Relaxed structures: HfIrSi2

In HfIrSi2, one Si atom in 16 (next to 3 Hf, 4 Ir and 3 Si) was replaced by Ga or As. All runs used one cell of 32 atoms, in which the atoms and the lattice relaxed.

Ga substituting for Si (next to 3 Hf, 4 Ir and 3 Si) in HfIrSi2 (Pmn21), 1 in 16, relaxed in PBE (VASP):
32
Lattice="8.074 0 0 -4.037 -5.7901 -5.2736 4.037 5.8064 -5.2914" pbc="T T T"
Si 6.055 -1.389 -8.675
Si 2.018 -1.331 -8.679
Hf 4.113 0.525 -8.66
Hf 7.998 0.525 -8.66
Ir -2.018 -3.491 -7.223
Si -0.001 -2.039 -7.189
Si 4.038 -2.039 -7.189
Ir 2.018 -3.49 -7.118
Ir 2.018 2.333 -7.093
Ir 6.055 2.311 -7.133
Si -0.023 -4.397 -6.023
Si 4.06 -4.397 -6.023
Hf 2.018 -0.493 -6.047
Hf 6.055 -0.513 -6.03
Si 4.041 1.401 -6.031
Si 8.07 1.401 -6.031
Si 2.018 -3.739 -4.567
Si 6.055 2.074 -4.57
Ga -2.018 -3.838 -4.459
Ir 0.042 -2.254 -4.525
Ir 3.995 -2.254 -4.525
Si 2.018 2.03 -4.53
Ir 4.039 3.51 -4.496
Ir 8.072 3.51 -4.496
Si 2.018 -1.36 -3.407
Si 6.055 -1.413 -3.411
Hf 4.08 0.53 -3.393
Hf 8.031 0.53 -3.393
Si -0.001 -2.048 -1.946
Si 4.038 -2.048 -1.946
Hf 2.018 -0.557 -0.782
Hf 6.055 -0.523 -0.755

As substituting for Si (next to 3 Hf, 4 Ir and 3 Si) in HfIrSi2 (Pmn21), 1 in 16, relaxed in PBE (VASP):
32
Lattice="8.1156 0 0 -4.0578 -5.7768 -5.3324 4.0578 5.7429 -5.2955" pbc="T T T"
Si 2.029 -1.362 -8.739
Si 6.087 -1.429 -8.721
Hf 4.133 0.519 -8.717
Hf 8.04 0.519 -8.717
Ir 2.029 -3.491 -7.272
Ir -2.029 -3.509 -7.203
Si -0.006 -2.05 -7.242
Si 4.063 -2.05 -7.242
Ir 6.087 2.249 -7.134
Ir 2.029 2.256 -7.093
Si 0.041 -4.408 -6.148
Si 4.017 -4.408 -6.148
Hf 2.029 -0.545 -6.07
Hf 6.087 -0.544 -6.068
Si 4.06 1.36 -6.048
Si 8.113 1.36 -6.048
Si 2.029 -3.718 -4.681
Si 2.029 2.04 -4.551
Si 6.087 2.028 -4.595
As -2.029 -3.837 -4.523
Ir 0.029 -2.276 -4.522
Ir 4.029 -2.276 -4.522
Ir 4.07 3.48 -4.49
Ir 8.103 3.48 -4.49
Si 2.029 -1.413 -3.418
Si 6.087 -1.362 -3.4
Hf 4.045 0.51 -3.431
Hf 8.128 0.51 -3.431
Si 0.003 -2.052 -1.949
Si 4.055 -2.052 -1.949
Hf 6.087 -0.564 -0.761
Hf 2.029 -0.549 -0.795
